Relaxed structures: Ga3PAsSb

In Ga3PAsSb, one Ga atom in 12 (next to 1 As and 3 P) was replaced by Si, Cd or Sn. All runs used one cell of 24 atoms, in which the atoms and the lattice relaxed.

Si substituting for Ga (next to 1 As and 3 P) in Ga3PAsSb (P3m1), 1 in 12, spin-polarized, relaxed in PBE (VASP):
{"group": "P3m1", "cell": {"a": 8.273, "c": 10.051}, "sites": [["As", "1a", 0, 0, 0.7676], ["As", "3d", 0.0017, 0.5009, 0.7584], ["Ga", "1b", "1/3", "2/3", 0.6734], ["Ga", "1c", "2/3", "1/3", 0.3167], ["Ga", "3d", 0.1639, 0.3278, 0.3113], ["Ga", "3d", 0.3352, 0.1676, 0.6837], ["Ga", "3d", 0.5022, 0.0044, 0.0057], ["P", "1c", "2/3", "1/3", 0.0793], ["P", "3d", 0.1608, 0.3216, 0.0737], ["Sb", "1b", "1/3", "2/3", 0.4042], ["Sb", "3d", 0.3322, 0.1661, 0.4172], ["Si", "1a", 0, 0, 0.0088]]}

Cd substituting for Ga (next to 1 As and 3 P) in Ga3PAsSb (P3m1), 1 in 12, relaxed in PBE (VASP):
{"group": "P3m1", "cell": {"a": 8.23, "c": 10.24}, "sites": [["As", "1a", 0, 0, 0.7511], ["As", "3d", 0.5009, 0.0019, 0.762], ["Cd", "1a", 0, 0, 0.0101], ["Ga", "1b", "1/3", "2/3", 0.6882], ["Ga", "1c", "2/3", "1/3", 0.3019], ["Ga", "3d", 0.0056, 0.5028, 0.0082], ["Ga", "3d", 0.1697, 0.3395, 0.3081], ["Ga", "3d", 0.3318, 0.1659, 0.678], ["P", "1c", "2/3", "1/3", 0.0724], ["P", "3d", 0.1732, 0.3465, 0.0797], ["Sb", "1b", "1/3", "2/3", 0.4268], ["Sb", "3d", 0.3357, 0.1678, 0.4138]]}

Sn substituting for Ga (next to 1 As and 3 P) in Ga3PAsSb (P3m1), 1 in 12, spin-polarized, relaxed in PBE (VASP):
{"group": "P3m1", "cell": {"a": 8.355, "c": 10.142}, "sites": [["As", "1a", 0, 0, 0.745], ["As", "3d", 0.0004, 0.5002, 0.7585], ["Ga", "1b", "1/3", "2/3", 0.6826], ["Ga", "1c", "2/3", "1/3", 0.3109], ["Ga", "3d", 0.1676, 0.3352, 0.3172], ["Ga", "3d", 0.3387, 0.1694, 0.6785], ["Ga", "3d", 0.5016, 0.0032, 0.005], ["P", "1c", "2/3", "1/3", 0.0762], ["P", "3d", 0.1751, 0.3502, 0.0813], ["Sb", "1b", "1/3", "2/3", 0.4181], ["Sb", "3d", 0.335, 0.1675, 0.4127], ["Sn", "1a", 0, 0, 0.0078]]}
